Relaxed structures: Ta8Hg

A uniaxial stress strained Ta8Hg along [110]. Positive strain is tensile. The atoms and the rest of the lattice relaxed, so that the only stress is the imposed one.

Ta8Hg (I4/mmm), +0.8% uniaxial strain along [110], relaxed in r2SCAN (VASP):
{"group": "Fmmm", "cell": {"a": 3.446, "b": 13.778, "c": 13.912}, "sites": [["Hg", "4a", 0, 0, 0], ["Ta", "8h", 0, 0.1706, 0.5], ["Ta", "8i", 0, 0, 0.3295], ["Ta", "16m", 0, 0.1668, 0.1668]]}

Ta8Hg (I4/mmm), +0.8% uniaxial strain along [110], relaxed in PBEsol (GPAW):
{"group": "Fmmm", "cell": {"a": 3.41, "b": 13.705, "c": 13.838}, "sites": [["Hg", "4a", 0, 0, 0], ["Ta", "8h", 0, 0.1704, 0.5], ["Ta", "8i", 0, 0, 0.3296], ["Ta", "16m", 0, 0.1666, 0.1666]]}

Ta8Hg (I4/mmm), +1.6% uniaxial strain along [110], relaxed in r2SCAN (VASP):
{"group": "Fmmm", "cell": {"a": 3.435, "b": 13.755, "c": 14.023}, "sites": [["Hg", "4a", 0, 0, 0], ["Ta", "8h", 0, 0.1707, 0.5], ["Ta", "8i", 0, 0, 0.3293], ["Ta", "16m", 0, 0.1668, 0.1669]]}

Ta8Hg (I4/mmm), +1.6% uniaxial strain along [110], relaxed in PBEsol (GPAW):
{"group": "Fmmm", "cell": {"a": 3.398, "b": 13.686, "c": 13.948}, "sites": [["Hg", "4a", 0, 0, 0], ["Ta", "8h", 0, 0.1705, 0.5], ["Ta", "8i", 0, 0, 0.3295], ["Ta", "16m", 0, 0.1666, 0.1667]]}

Ta8Hg (I4/mmm), +2.4% uniaxial strain along [110], relaxed in r2SCAN (VASP):
{"group": "Fmmm", "cell": {"a": 3.423, "b": 13.733, "c": 14.133}, "sites": [["Hg", "4a", 0, 0, 0], ["Ta", "8h", 0, 0.1708, 0.5], ["Ta", "8i", 0, 0, 0.3292], ["Ta", "16m", 0, 0.1668, 0.1669]]}

Ta8Hg (I4/mmm), +2.4% uniaxial strain along [110], relaxed in PBEsol (GPAW):
{"group": "Fmmm", "cell": {"a": 3.386, "b": 13.667, "c": 14.058}, "sites": [["Hg", "4a", 0, 0, 0], ["Ta", "8h", 0, 0.1707, 0.5], ["Ta", "8i", 0, 0, 0.3294], ["Ta", "16m", 0, 0.1666, 0.1667]]}

Ta8Hg (I4/mmm), +2.4% uniaxial strain along [110], other dimensions held, relaxed in r2SCAN (VASP):
{"group": "Fmmm", "cell": {"a": 3.458, "b": 13.802, "c": 14.133}, "sites": [["Hg", "4a", 0, 0, 0], ["Ta", "8h", 0, 0.171, 0.5], ["Ta", "8i", 0, 0, 0.329], ["Ta", "16m", 0, 0.1669, 0.167]]}

Ta8Hg (I4/mmm), +2.4% uniaxial strain along [110], other dimensions held, relaxed in PBEsol (GPAW):
{"group": "Fmmm", "cell": {"a": 3.422, "b": 13.728, "c": 14.058}, "sites": [["Hg", "4a", 0, 0, 0], ["Ta", "8h", 0, 0.1708, 0.5], ["Ta", "8i", 0, 0, 0.3293], ["Ta", "16m", 0, 0.1667, 0.1668]]}
